Relaxed structures: PbSnAs2

Hydrostatic pressure was applied to PbSnAs2. The atoms and the lattice relaxed at each pressure.

PbSnAs2 (R3m), at 1 GPa, relaxed in PBE+D3(BJ) (VASP):
{"group": "R3m", "cell": {"a": 4.136, "c": 26.353}, "sites": [["As", "3a", 0, 0, 0.3905], ["As", "3a", 0, 0, 0.8672], ["Pb", "3a", 0, 0, 0.0037], ["Sn", "3a", 0, 0, 0.4886]]}

PbSnAs2 (R3m), at 2 GPa, relaxed in PBE+D3(BJ) (VASP):
{"group": "R3m", "cell": {"a": 4.089, "c": 25.88}, "sites": [["As", "3a", 0, 0, 0.1307], ["As", "3a", 0, 0, 0.6102], ["Pb", "3a", 0, 0, 0.9984], ["Sn", "3a", 0, 0, 0.5107]]}

PbSnAs2 (R3m), at 4 GPa, relaxed in PBE+D3(BJ) (VASP):
{"group": "R3m", "cell": {"a": 4.018, "c": 25.464}, "sites": [["As", "3a", 0, 0, 0.1287], ["As", "3a", 0, 0, 0.6106], ["Pb", "3a", 0, 0, 0.0004], ["Sn", "3a", 0, 0, 0.5103]]}
